Relaxed structures: Li4AlGa3O8

Biaxial strain was applied to Li4AlGa3O8 in the (001) plane. Positive strain is tensile. Indices refer to the conventional cell of the ordered crystal (P1). The atoms and the rest of the lattice relaxed, so that the only stress is the imposed one.

Li4AlGa3O8 (P1), -2.4% biaxial strain in the (001) plane, relaxed in r2SCAN (VASP):
16
Lattice="-5.2394 0.0001 0.0004 0.0081 -0.0076 -6.4746 0.0008 -4.8601 -0.001" pbc="T T T"
Li -3.014 -4.838 -5.67
O -4.896 -4.302 -5.739
Ga -4.801 -2.449 -5.66
O -3.033 -1.934 -5.593
O -0.42 -1.93 -4.108
Li -0.405 -4.855 -4.024
Ga -2.185 -2.445 -4.028
O -2.292 -4.292 -3.904
O -2.976 -1.775 -2.503
Li -4.805 -2.417 -2.429
Al -3.055 -0.015 -2.424
O -4.732 -4.362 -2.348
O -2.208 -4.362 -0.962
Li -2.217 -2.406 -0.82
Ga -0.441 -0.008 -0.842
O -0.363 -1.863 -0.749

Li4AlGa3O8 (P1), -2.4% biaxial strain in the (001) plane, relaxed in PBEsol (VASP):
16
Lattice="-5.2387 0 -0.0002 0.0073 -0.0053 -6.5001 0.0007 -4.8647 0.0008" pbc="T T T"
O -4.897 -4.297 -5.762
Li -3.013 -4.847 -5.694
Ga -4.806 -2.444 -5.681
O -3.037 -1.934 -5.613
O -0.424 -1.929 -4.126
Li -0.407 -4.849 -4.04
Ga -2.19 -2.443 -4.049
O -2.295 -4.29 -3.924
O -2.969 -1.782 -2.515
O -4.736 -4.367 -2.351
Li -4.808 -2.423 -2.438
Al -3.049 -0.014 -2.434
O -2.203 -4.37 -0.958
Li -2.219 -2.421 -0.824
Ga -0.435 -0.006 -0.841
O -0.358 -1.86 -0.746

Li4AlGa3O8 (P1), -1.2% biaxial strain in the (001) plane, relaxed in r2SCAN (VASP):
16
Lattice="-5.3038 0.0001 0.0001 0.0078 -0.0072 -6.399 0.0008 -4.9199 -0.0006" pbc="T T T"
O -4.948 -4.338 -5.671
Li -3.064 -4.904 -5.602
Ga -4.862 -2.482 -5.593
O -3.095 -1.956 -5.528
O -0.45 -1.95 -4.059
Li -0.422 -4.919 -3.983
Ga -2.215 -2.479 -3.981
O -2.313 -4.33 -3.86
O -3.019 -1.783 -2.472
Li -4.852 -2.457 -2.401
Al -3.089 -0.02 -2.394
O -4.767 -4.415 -2.318
O -2.212 -4.418 -0.948
Li -2.231 -2.454 -0.813
Ga -0.444 -0.015 -0.833
O -0.376 -1.872 -0.741

Li4AlGa3O8 (P1), -1.2% biaxial strain in the (001) plane, relaxed in PBEsol (VASP):
16
Lattice="-5.3031 0 -0.0001 0.0076 -0.0058 -6.42 0.0007 -4.9245 0.0005" pbc="T T T"
O -4.949 -4.337 -5.689
Li -3.062 -4.917 -5.624
Ga -4.865 -2.482 -5.61
O -3.097 -1.957 -5.545
O -0.451 -1.951 -4.075
Li -0.421 -4.918 -3.99
Ga -2.217 -2.48 -4
O -2.315 -4.33 -3.879
O -3.013 -1.79 -2.485
Li -4.856 -2.46 -2.408
Al -3.084 -0.018 -2.403
O -4.772 -4.42 -2.321
O -2.208 -4.423 -0.946
Li -2.236 -2.458 -0.813
Ga -0.44 -0.013 -0.831
O -0.372 -1.87 -0.738

Li4AlGa3O8 (P1), +1.2% biaxial strain in the (001) plane, relaxed in r2SCAN (VASP):
16
Lattice="-5.4326 0.0001 0.0011 0.0092 -0.0086 -6.2729 0.0008 -5.0394 -0.0016" pbc="T T T"
O -5.059 -4.417 -5.554
Li -3.158 -5.045 -5.493
Ga -4.983 -2.556 -5.482
O -3.213 -2.009 -5.423
O -0.501 -2 -3.983
Li -0.447 -5.042 -3.896
Ga -2.27 -2.548 -3.91
O -2.364 -4.405 -3.789
Li -4.949 -2.523 -2.353
O -3.097 -1.797 -2.43
O -4.84 -4.526 -2.261
Al -3.155 -0.027 -2.345
O -2.224 -4.534 -0.928
Li -2.274 -2.539 -0.801
Ga -0.451 -0.028 -0.814
O -0.396 -1.891 -0.728

Li4AlGa3O8 (P1), +1.2% biaxial strain in the (001) plane, relaxed in PBEsol (VASP):
16
Lattice="-5.4319 0 -0.0001 0.0079 -0.0073 -6.286 0.0007 -5.0442 -0.0005" pbc="T T T"
O -5.058 -4.417 -5.567
Ga -4.986 -2.557 -5.492
Li -3.159 -0.007 -5.507
O -3.217 -2.009 -5.431
O -0.505 -2.003 -3.991
Ga -2.273 -2.553 -3.92
Li -0.447 -0.007 -3.906
O -2.363 -4.41 -3.804
Li -4.955 -2.529 -2.358
O -3.095 -1.807 -2.436
Al -3.152 -0.027 -2.352
O -4.845 -4.533 -2.267
O -2.22 -4.537 -0.926
Li -2.272 -2.527 -0.797
Ga -0.447 -0.026 -0.814
O -0.393 -1.889 -0.725

Li4AlGa3O8 (P1), +2.4% biaxial strain in the (001) plane, relaxed in r2SCAN (VASP):
16
Lattice="-5.497 0.0001 -0.0021 0.0057 -0.0073 -6.2225 0.0008 -5.0991 -0.0005" pbc="T T T"
O -5.119 -4.457 -5.508
Ga -5.051 -2.593 -5.441
O -3.278 -2.04 -5.381
Li -3.205 -0.009 -5.448
O -0.532 -2.03 -3.953
Ga -2.304 -2.586 -3.884
Li -0.445 -0.004 -3.858
O -2.392 -4.447 -3.76
O -3.137 -1.807 -2.417
Li -5.009 -2.548 -2.345
Al -3.187 -0.031 -2.325
O -4.878 -4.589 -2.238
O -2.232 -4.596 -0.918
Li -2.298 -2.553 -0.8
Ga -0.453 -0.034 -0.804
O -0.405 -1.902 -0.721

Li4AlGa3O8 (P1), +2.4% biaxial strain in the (001) plane, relaxed in PBEsol (VASP):
16
Lattice="-5.4964 0 -0.0001 0.0079 -0.008 -6.2314 0.0007 -5.104 -0.0011" pbc="T T T"
O -5.117 -4.458 -5.517
Li -3.205 -0.012 -5.459
Ga -5.049 -2.593 -5.443
O -3.277 -2.038 -5.384
O -0.532 -2.032 -3.958
Ga -2.304 -2.588 -3.888
Li -0.458 -0.012 -3.872
O -2.391 -4.449 -3.774
O -3.131 -1.815 -2.417
Li -5.006 -2.56 -2.338
Al -3.184 -0.031 -2.331
O -4.882 -4.593 -2.244
O -2.226 -4.597 -0.918
Li -2.291 -2.558 -0.79
Ga -0.449 -0.031 -0.806
O -0.4 -1.899 -0.719

Li4AlGa3O8 (P1), +2.4% biaxial strain in the (001) plane, other dimensions held, relaxed in r2SCAN (VASP):
16
Lattice="-5.497 0.0001 0.0005 0.0086 -0.0071 -6.333 0.0008 -5.0991 -0.0003" pbc="T T T"
O -5.13 -4.456 -5.619
Li -3.198 -5.103 -5.549
Ga -5.053 -2.589 -5.533
O -3.273 -2.046 -5.459
O -0.527 -2.04 -4.033
Ga -2.308 -2.583 -3.947
Li -0.452 -0.005 -3.936
O -2.404 -4.446 -3.816
O -3.122 -1.807 -2.464
Li -5.005 -2.546 -2.371
Al -3.182 -0.028 -2.369
O -4.879 -4.596 -2.269
O -2.231 -4.6 -0.951
Li -2.299 -2.549 -0.802
Ga -0.447 -0.029 -0.825
O -0.391 -1.899 -0.722

Li4AlGa3O8 (P1), +2.4% biaxial strain in the (001) plane, other dimensions held, relaxed in PBEsol (VASP):
16
Lattice="-5.4964 0 0 0.008 -0.0066 -6.3486 0.0007 -5.104 0" pbc="T T T"
O -5.13 -4.456 -5.632
Li -3.202 -0.006 -5.56
Ga -5.056 -2.588 -5.545
O -3.275 -2.046 -5.472
Ga -2.311 -2.584 -3.96
O -0.53 -2.04 -4.044
Li -0.454 -0.006 -3.947
O -2.404 -4.447 -3.831
O -3.119 -1.815 -2.472
Li -5.011 -2.555 -2.381
Al -3.179 -0.028 -2.374
O -4.883 -4.6 -2.274
O -2.226 -4.605 -0.948
Li -2.294 -2.553 -0.805
Ga -0.442 -0.028 -0.822
O -0.386 -1.898 -0.721
